Relaxed structures: ZrTiSnS6

In a sheet of ZrTiSnS6, one S atom in 24 (site 1 of 2) was replaced by Br or Sb. All runs used one cell of 36 atoms, in which the atoms and the in-plane lattice relaxed.

A sheet of ZrTiSnS6, relaxed in r2SCAN:
36
Lattice="-12.5081 0 0 6.2541 -10.8324 0 0 0 15.9138" pbc="T T F"
S -7.257 -8.949 6.523
S -1.003 -8.949 6.523
S -4.256 -7.227 6.523
S 1.998 -7.227 6.523
S -7.249 -5.489 6.523
S -0.995 -5.489 6.523
S -10.384 -3.533 6.523
S -4.13 -3.533 6.523
S -7.383 -1.81 6.523
S -1.129 -1.81 6.523
S -10.376 -0.073 6.523
S -4.122 -0.073 6.523
Ti -6.254 -7.222 7.928
Ti 0 -7.222 7.928
Ti -9.381 -1.805 7.928
Ti -3.127 -1.805 7.928
Sn -3.127 -9.027 7.961
Sn 3.127 -9.027 7.961
Zr -3.127 -5.416 7.979
Zr 3.127 -5.416 7.979
Sn -6.254 -3.611 7.961
Sn 0 -3.611 7.961
Zr -6.254 0 7.979
Zr 0 0 7.979
S -5.252 -8.936 9.389
S 1.002 -8.936 9.389
S -8.24 -7.232 9.389
S -1.986 -7.232 9.389
S -5.27 -5.496 9.389
S 0.984 -5.496 9.389
S -8.379 -3.52 9.389
S -2.125 -3.52 9.389
S -11.367 -1.816 9.389
S -5.113 -1.816 9.389
S -8.397 -0.08 9.389
S -2.143 -0.08 9.389

A sheet of ZrTiSnS6, relaxed in r2SCAN+rVV10:
36
Lattice="-12.4576 0 0 6.2288 -10.7886 0 0 0 15.9138" pbc="T T F"
S -7.229 -8.907 6.519
S -1 -8.907 6.519
S -4.244 -7.201 6.519
S 1.985 -7.201 6.519
S -7.214 -5.469 6.519
S -0.985 -5.469 6.519
S -10.343 -3.513 6.519
S -4.114 -3.513 6.519
S -7.358 -1.807 6.519
S -1.13 -1.807 6.519
S -10.328 -0.075 6.519
S -4.099 -0.075 6.519
Ti -6.229 -7.192 7.95
Ti 0 -7.192 7.95
Ti -9.343 -1.798 7.95
Ti -3.114 -1.798 7.95
Sn -3.114 -8.99 7.96
Sn 3.114 -8.99 7.96
Zr -3.114 -5.394 7.958
Zr 3.114 -5.394 7.958
Sn -6.229 -3.596 7.96
Sn 0 -3.596 7.96
Zr -6.229 0 7.958
Zr 0 0 7.958
S -5.231 -8.906 9.394
S 0.997 -8.906 9.394
S -8.211 -7.2 9.394
S -1.982 -7.2 9.394
S -5.244 -5.472 9.394
S 0.985 -5.472 9.394
S -8.346 -3.511 9.394
S -2.117 -3.511 9.394
S -11.326 -1.805 9.394
S -5.097 -1.805 9.394
S -8.358 -0.078 9.394
S -2.129 -0.078 9.394

Br substituting for S (site 1 of 2) in a sheet of ZrTiSnS6, 1 in 24, spin-polarized, relaxed in r2SCAN:
36
Lattice="-12.5853 -0.0078 0 6.2859 -10.9007 0 0 0 15.9138" pbc="T T F"
Br -4.149 -3.621 6.294
S -7.304 -8.989 6.544
S -1.028 -9.015 6.507
S -4.279 -7.302 6.527
S 2 -7.236 6.516
S -10.414 -0.099 6.503
S -4.134 -0.078 6.531
S -7.307 -5.514 6.559
S -1.014 -5.538 6.551
S -10.446 -3.552 6.554
S -7.441 -1.866 6.553
S -1.147 -1.779 6.556
Zr -6.218 -10.885 7.914
Zr -0.017 -10.885 7.92
Sn -3.151 -9.113 7.946
Sn 3.132 -9.057 7.945
Ti 0.056 -7.27 7.917
Ti -6.32 -7.288 7.966
Zr -3.094 -5.631 8.036
Zr 3.124 -5.437 7.988
Sn -6.414 -3.642 8.041
Sn -0.027 -3.63 7.961
Ti -9.459 -1.844 7.989
Ti -3.071 -1.646 8.051
S -2.199 -3.564 9.302
S -5.15 -1.854 9.326
S -5.277 -9 9.393
S 1.001 -9.018 9.36
S -8.291 -7.262 9.385
S -1.996 -7.337 9.423
S 0.977 -5.55 9.385
S -5.285 -5.482 9.35
S -11.462 -1.81 9.38
S -8.434 -0.079 9.376
S -2.107 -0.042 9.406
S -8.501 -3.552 9.461

Br substituting for S (site 1 of 2) in a sheet of ZrTiSnS6, 1 in 24, spin-polarized, relaxed in PBEsol:
36
Lattice="-12.4222 -0.0023 0 6.2091 -10.7682 0 0 0 15.9138" pbc="T T F"
Br -4.081 -3.569 6.312
S -7.195 -8.861 6.529
S -0.99 -8.906 6.487
S -4.248 -7.202 6.515
S 1.98 -7.133 6.49
S -1.007 -5.484 6.547
S -10.292 -3.502 6.548
S -7.351 -1.82 6.534
S -10.28 -0.111 6.484
S -4.091 -0.09 6.508
S -7.209 -5.464 6.551
S -1.15 -1.738 6.554
Zr -6.132 -10.748 7.903
Zr -0.012 -10.743 7.927
Sn -3.103 -9.005 7.936
Sn 3.092 -8.949 7.933
Ti 0.062 -7.177 7.895
Ti -6.233 -7.199 7.993
Zr -3.056 -5.585 8.039
Zr -9.328 -5.364 7.988
Sn -6.33 -3.588 8.027
Sn -0.024 -3.58 7.98
Ti -9.326 -1.822 7.989
Ti -3.037 -1.609 8.059
S -2.209 -3.519 9.298
S -5.081 -1.814 9.342
S -5.219 -8.885 9.405
S 0.986 -8.9 9.372
S -1.939 -7.254 9.431
S -8.182 -7.165 9.4
S 0.974 -5.511 9.389
S -5.218 -5.425 9.366
S -11.298 -1.756 9.393
S -8.315 -0.089 9.388
S -2.068 -0.037 9.425
S -8.404 -3.501 9.479

Br substituting for S (site 1 of 2) in a sheet of ZrTiSnS6, 1 in 24, spin-polarized, relaxed in r2SCAN+rVV10:
36
Lattice="-12.5325 -0.0041 0 6.2627 -10.8568 0 0 0 15.9138" pbc="T T F"
Br -4.133 -3.601 6.301
S -1.016 -8.975 6.505
S -7.263 -8.946 6.538
S -4.256 -7.262 6.521
S 1.99 -7.202 6.514
S -1.011 -5.51 6.543
S -10.406 -3.533 6.548
S -7.414 -1.86 6.545
S -1.142 -1.778 6.543
S -10.37 -0.097 6.498
S -4.119 -0.08 6.526
S -7.274 -5.483 6.554
Zr -6.194 -10.842 7.912
Zr -0.014 -10.847 7.918
Sn -3.137 -9.07 7.94
Sn 3.124 -9.018 7.944
Ti 0.059 -7.243 7.924
Ti -6.29 -7.256 7.966
Zr -3.077 -5.603 8.042
Zr 3.11 -5.411 7.987
Sn -6.386 -3.627 8.047
Sn -0.024 -3.619 7.958
Ti -9.413 -1.826 7.99
Ti -3.06 -1.646 8.041
S -2.177 -3.547 9.313
S -5.124 -1.847 9.335
S -5.255 -8.963 9.394
S 0.991 -8.981 9.363
S -1.988 -7.307 9.43
S -8.253 -7.226 9.387
S -5.259 -5.454 9.363
S 0.974 -5.525 9.396
S -11.414 -1.803 9.384
S -8.4 -0.079 9.379
S -2.1 -0.047 9.402
S -8.464 -3.533 9.469

Sb substituting for S (site 1 of 2) in a sheet of ZrTiSnS6, 1 in 24, relaxed in r2SCAN:
36
Lattice="-12.5426 -0.021 0 6.2532 -11.1048 0 0 0 15.9138" pbc="T T F"
Sb -3.456 -2.409 5.76
S -7.321 -5.871 6.446
S -7.473 -1.704 6.441
S -1.053 -9.211 6.543
S 1.966 -7.439 6.478
S 2.04 -3.653 6.452
S -10.494 -0.076 6.5
S -7.246 -9.265 6.574
S -4.228 -7.412 6.616
S -1.174 -5.659 6.64
S -1.188 -1.853 6.608
S -4.133 -0.196 6.638
Zr -9.429 -5.546 7.844
Sn -6.231 -3.768 7.752
Ti -9.407 -1.959 7.784
Sn -3.189 -9.372 7.934
Ti 0.074 -7.5 7.88
Sn 3.238 -9.118 8.017
Ti -6.334 -7.372 7.969
Sn -0.071 -3.826 8.002
Zr -6.423 -0.042 8.045
Zr -6.223 -11.046 8.098
Zr -3.079 -5.969 8.332
Ti -3.173 -1.673 8.458
S -8.391 -3.652 9.179
S 1.002 -9.206 9.286
S 1.001 -5.712 9.333
S -2.294 -3.713 9.344
S 1.063 -1.963 9.273
S -8.286 -7.314 9.405
S -5.325 -5.725 9.386
S -8.517 -0.202 9.377
S 4.167 -11.05 9.549
S -5.244 -9.239 9.456
S -1.942 -7.669 9.545
S -5.23 -1.795 9.473

Sb substituting for S (site 1 of 2) in a sheet of ZrTiSnS6, 1 in 24, relaxed in PBEsol:
36
Lattice="-12.376 -0.0158 0 6.1744 -10.8975 0 0 0 15.9138" pbc="T T F"
Sb -3.474 -2.711 5.949
S 1.861 -7.213 6.382
S -7.195 -5.708 6.398
S 2.003 -3.55 6.418
S -7.362 -1.671 6.443
S -7.028 -9.107 6.494
S -1.018 -9.026 6.504
S -10.36 -0.075 6.48
S -4.159 -7.196 6.594
S -1.193 -5.502 6.624
S -1.235 -1.871 6.703
S -4.073 -0.381 6.677
Sn 3.182 -8.962 7.803
Zr -9.3 -5.441 7.785
Sn -6.117 -3.662 7.808
Ti -9.304 -1.917 7.776
Sn -3.141 -9.156 7.911
Ti 0.054 -7.354 7.883
Ti -6.266 -7.228 7.912
Sn -0.046 -3.758 8.046
Zr -6.341 -0.018 8.042
Zr -6.111 -10.823 8.124
Zr -3.052 -5.775 8.347
Ti -3.081 -1.668 8.565
S 1.005 -9.007 9.25
S -8.301 -3.576 9.178
S -8.191 -7.184 9.313
S 1.029 -5.626 9.347
S -11.287 -1.925 9.325
S -5.286 -5.602 9.408
S -8.413 -0.187 9.374
S 4.114 -10.779 9.534
S -5.188 -9.011 9.46
S -1.896 -7.476 9.535
S -2.207 -3.65 9.508
S -5.176 -1.772 9.518

Sb substituting for S (site 1 of 2) in a sheet of ZrTiSnS6, 1 in 24, relaxed in r2SCAN+rVV10:
36
Lattice="-12.4891 -0.018 0 6.2291 -11.0243 0 0 0 15.9138" pbc="T T F"
Sb -3.466 -2.516 5.836
S -7.286 -5.818 6.421
S 2.024 -3.617 6.435
S -7.441 -1.682 6.429
S -1.041 -9.134 6.532
S 1.94 -7.379 6.458
S -10.454 -0.069 6.491
S -7.201 -9.206 6.55
S -4.206 -7.331 6.604
S -1.175 -5.588 6.63
S -1.193 -1.863 6.629
S -4.107 -0.252 6.645
Sn -6.192 -3.734 7.74
Zr 3.101 -5.486 7.823
Ti -9.368 -1.939 7.778
Sn -3.174 -9.286 7.92
Ti 0.065 -7.44 7.891
Ti -6.311 -7.319 7.95
Sn 3.216 -9.061 7.978
Sn -0.058 -3.792 8.012
Zr -6.391 -0.036 8.041
Zr -6.192 -10.96 8.101
Zr -3.069 -5.885 8.333
Ti -3.144 -1.682 8.5
S -8.345 -3.622 9.168
S 0.999 -9.13 9.29
S 1.009 -5.664 9.341
S 1.071 -1.945 9.292
S -8.256 -7.262 9.383
S -5.314 -5.667 9.385
S -2.243 -3.687 9.419
S -8.485 -0.19 9.372
S -5.222 -9.152 9.453
S -1.936 -7.591 9.541
S -5.216 -1.794 9.486
S 4.152 -10.955 9.557
